Ba2MnGa2O6 (R-3m)

Ba2MnGa2O6 was modelled from Ba2MnB2O6 (R-3m) by replacing B by Ga.

How was it computed?
VASP relaxed the cell in PBEsol, with PBE PAW potentials (O, Mn_pv, Ga_d, Ba_sv_GW), a 520 eV cutoff, Gaussian smearing of 0.1 eV. That geometry also served for the hybrid HSE06 (VASP). A copy was also relaxed with the machine-learned potential SevenNet-l3i5.

Computing times, on virtual CPUs of a shared Intel Xeon server
Method | k-points | One run
PBEsol (VASP) | 7×7×7 | not given
OFR2 (VASP) | 7×7×7 | not given
r2SCAN+rVV10 (VASP) | 7×7×7 | not given
HSE06 (VASP) | 4×4×4 | not given
SevenNet-l3i5 | n/a | under 1 s on 1 CPU
PBEsol+DMFT (w2dynamics) | 8×8×8 | 18 min on 8 CPUs
One run is the wall time to compute the 11-atom cell from scratch, at fixed geometry with those k-points, plus any analysis of its bands, orbitals and charges, which differs between methods. DMFT's k-points and times are for primitive cells, which can have fewer atoms, and one run covers its bands and all the iterations of its loop.

A machine-learned potential finds that this structure, once disturbed, distorts and gains at least 14 meV per atom. The formation energy's elemental references include antiferromagnetic fcc Mn. The spins were started parallel, and another order may lie lower.

What does the calculation predict?
Band gap (eV): PBEsol gives 0.34, HSE06 gives 0.59
Formation energy (eV/atom): PBEsol gives −2.087
Spin moment per atom (μB): PBEsol gives 0.27, HSE06 gives 0.27
Volume per atom (Å³): PBEsol gives 14.27, SevenNet-l3i5 gives 16.49

Dynamical mean-field theory (PBEsol+DMFT in w2dynamics; U = 6.8 eV and J = 0.76 eV on Mn d; a static U of 8 eV on O p) describes the paramagnet at 600 K. Such results depend on U and J, and a gap is typically 0.6 eV off. The paramagnet is an insulator, whose states are 9% Mn d just below the gap and 70% just above. It has a gap of about 0.8 eV and unscreened d moments of up to 3.1 μB.

What is known of its stability?
At 0 K, SevenNet-l3i5 finds it unstable, with imaginary vibration at the zone centre (down to 113i cm⁻¹).

Where are the atoms?
The crystal is trigonal (R-3m). Its primitive cell in fractional coordinates:
a, b, c = 6.413, 6.413, 6.413 Å; α, β, γ = 53.24°, 53.24°, 53.24°
Ga 0.4291 0.4291 0.4291
Ga 0.5709 0.5709 0.5709
O 0.7769 0.2332 0.7769
O 0.2231 0.7668 0.2231
O 0.7769 0.7769 0.2332
O 0.2231 0.2231 0.7668
O 0.2332 0.7769 0.7769
O 0.7668 0.2231 0.2231
Mn 0 0 0
Ba 0.2233 0.2233 0.2233
Ba 0.7767 0.7767 0.7767